Computed properties of Sr2Pd4InGa (C2/c)

This crystal was built from SrPd2In (Pmmn) by replacing 50% of the In by Ga in an ordered pattern.

How was it computed?
The geometry is from r2SCAN (VASP, 450 eV cutoff) under symmetry constraints. Values from PBEsol (VASP) and the machine-learned potential PET-OMat-S follow a separate relaxation.

Computing times, on virtual CPUs of a shared Intel Xeon server
Method | k-points | One run
r2SCAN (VASP) | 5×5×5 | 3.3 min on 16 CPUs
PBEsol (VASP) | 5×5×5 | 2.4 min on 12 CPUs
SCAN+rVV10 (VASP) | 5×5×5 | 8.4 min on 8 CPUs
PET-OMat-S | n/a | under 1 s on 1 CPU
One run is the wall time to compute the 16-atom cell from scratch, at fixed geometry with those k-points, plus any analysis of its bands, orbitals and charges, which differs between methods.

The density of states is a broadened average over interpolated bands, and can be 20% or more from the value at the Fermi level itself.

Where are the atoms?
The crystal is monoclinic (C2/c). Its primitive cell in extended XYZ format, in Å:
16
Lattice="-4.4641 -0.0052 -5.8686 4.4641 0.0052 -5.8686 4.456 -6.9884 0" pbc="T T T"
Sr 2.169 -3.463 -5.002
Sr 2.287 -3.525 -10.871
Sr 0.059 -0.031 -6.735
Sr 4.397 -6.957 -0.867
Pd 2.307 -4.856 -2.184
Pd 2.155 -4.899 -7.988
Pd 4.377 -5.626 -9.553
Pd 4.529 -5.583 -3.749
Pd 2.301 -2.089 -2.119
Pd 2.149 -2.132 -8.053
Pd 0.079 -1.362 -3.684
Pd -0.073 -1.405 -9.618
In -2.232 -0.003 -3.94
In 4.46 -3.492 -7.798
Ga 2.232 0.003 -3.661
Ga -0.004 -3.497 -8.076

What is known of its stability?
At 0 K, PET-OMat-S finds no imaginary vibration at the zone centre.

What does the calculation predict?
Method | Formation energy (eV/atom) | Volume per atom (Å³) | Bulk modulus (GPa) | Density of states within 0.4 eV of E_F (states/eV per atom)
r2SCAN | −0.720 | 22.90 | n/a | 0.35
PBEsol | −0.651 | 22.22 | n/a | 0.37
PET-OMat-S | −0.671 | 23.61 | 48 | n/a

It has no band gap in r2SCAN.